Relaxed structures: HfTiC

Films of HfTiC with (010) faces were cut to different thicknesses. Each has the bulk's composition, and bare surfaces. Indices refer to the conventional cell of the ordered crystal (Cmmm). The in-plane lattice was held at the bulk's, and all atoms relaxed.

The (010) surface of HfTiC (Cmmm), 3.8 Å film, relaxed in r2SCAN (VASP):
6
Lattice="3.251 0 0 0 7.0657 0 0 0 16.135" pbc="T T F"
Hf 0 0 6.595
C 1.626 0 8.068
Ti 1.626 2.165 8.068
C 0 3.533 8.068
Ti 1.626 4.901 8.068
Hf 0 0 9.54

The (010) surface of HfTiC (Cmmm), 3.8 Å film, relaxed in PBEsol (Quantum ESPRESSO):
6
Lattice="3.2278 0 0 0 6.9998 0 0 0 16.135" pbc="T T F"
Hf 0 0 6.597
C 1.614 0 8.068
Ti 1.614 2.141 8.068
C 0 3.5 8.068
Ti 1.614 4.859 8.068
Hf 0 0 9.538

The (010) surface of HfTiC (Cmmm), 7.6 Å film, relaxed in r2SCAN (VASP):
12
Lattice="3.251 0 0 0 7.0657 0 0 0 19.9573" pbc="T T F"
Hf 0 0 6.645
Ti 1.626 2.138 7.991
C 0 3.533 8.001
Ti 1.626 4.928 7.991
C 1.626 0 8.125
Hf 0 0 9.686
Hf 0 3.533 10.271
C 1.626 3.533 11.833
C 0 0 11.957
Ti 1.626 1.395 11.966
Ti 1.626 5.671 11.966
Hf 0 3.533 13.313

The (010) surface of HfTiC (Cmmm), 7.6 Å film, relaxed in PBEsol (Quantum ESPRESSO):
12
Lattice="3.2278 0 0 0 6.9998 0 0 0 19.9573" pbc="T T F"
Hf 0 0 6.659
Ti 1.614 2.116 8.016
C 0 3.5 7.996
Ti 1.614 4.884 8.016
C 1.614 0 8.135
Hf 0 0 9.696
Hf 0 3.5 10.261
C 1.614 3.5 11.822
Ti 1.614 1.384 11.941
Ti 1.614 5.615 11.941
C 0 0 11.961
Hf 0 3.5 13.298

The (010) surface of HfTiC (Cmmm), 11.5 Å film, relaxed in r2SCAN (VASP):
18
Lattice="3.251 0 0 0 7.0657 0 0 0 23.7795" pbc="T T F"
Hf 0 0 6.622
Ti 1.626 2.14 8.011
C 0 3.533 8.03
Ti 1.626 4.925 8.011
C 1.626 0 8.089
Hf 0 0 9.656
Hf 0 3.533 10.312
C 0 0 11.89
Ti 1.626 1.406 11.89
C 1.626 3.533 11.89
Ti 1.626 5.66 11.89
Hf 0 3.533 13.468
Hf 0 0 14.124
C 1.626 0 15.691
C 0 3.533 15.75
Ti 1.626 2.14 15.769
Ti 1.626 4.925 15.769
Hf 0 0 17.158

The (010) surface of HfTiC (Cmmm), 11.5 Å film, relaxed in PBEsol (Quantum ESPRESSO):
18
Lattice="3.2278 0 0 0 6.9998 0 0 0 23.7795" pbc="T T F"
Hf 0 0 6.637
Ti 1.614 2.118 8.036
C 0 3.5 8.034
Ti 1.614 4.882 8.036
C 1.614 0 8.105
Hf 0 0 9.666
Hf 0 3.5 10.312
C 0 0 11.89
Ti 1.614 1.393 11.89
C 1.614 3.5 11.89
Ti 1.614 5.606 11.89
Hf 0 3.5 13.468
Hf 0 0 14.114
C 1.614 0 15.675
Ti 1.614 2.118 15.743
C 0 3.5 15.745
Ti 1.614 4.882 15.743
Hf 0 0 17.143

The (010) surface of HfTiC (Cmmm), 15.3 Å film, relaxed in r2SCAN (VASP):
24
Lattice="3.251 0 0 0 7.0657 0 0 0 27.6018" pbc="T T F"
Hf 0 0 6.621
Ti 1.626 2.138 7.993
C 0 3.533 8.013
Ti 1.626 4.928 7.993
C 1.626 0 8.09
Hf 0 0 9.658
Hf 0 3.533 10.299
C 0 0 11.904
Ti 1.626 1.404 11.895
C 1.626 3.533 11.861
Ti 1.626 5.662 11.895
Hf 0 3.533 13.446
Hf 0 0 14.156
C 1.626 0 15.741
Ti 1.626 2.129 15.707
C 0 3.533 15.698
Ti 1.626 4.937 15.707
Hf 0 0 17.303
Hf 0 3.533 17.944
C 1.626 3.533 19.512
C 0 0 19.589
Ti 1.626 1.395 19.609
Ti 1.626 5.671 19.609
Hf 0 3.533 20.981

The (010) surface of HfTiC (Cmmm), 15.3 Å film, relaxed in PBEsol (Quantum ESPRESSO):
24
Lattice="3.2278 0 0 0 6.9998 0 0 0 27.6018" pbc="T T F"
Hf 0 0 6.644
Ti 1.614 2.116 8.026
C 0 3.5 8.021
Ti 1.614 4.884 8.026
C 1.614 0 8.113
Hf 0 0 9.675
Hf 0 3.5 10.301
C 0 0 11.91
Ti 1.614 1.391 11.9
C 1.614 3.5 11.868
Ti 1.614 5.609 11.9
Hf 0 3.5 13.447
Hf 0 0 14.155
C 1.614 0 15.734
Ti 1.614 2.109 15.701
C 0 3.5 15.692
Ti 1.614 4.891 15.701
Hf 0 0 17.301
Hf 0 3.5 17.927
C 1.614 3.5 19.489
C 0 0 19.58
Ti 1.614 1.384 19.576
Ti 1.614 5.615 19.576
Hf 0 3.5 20.957
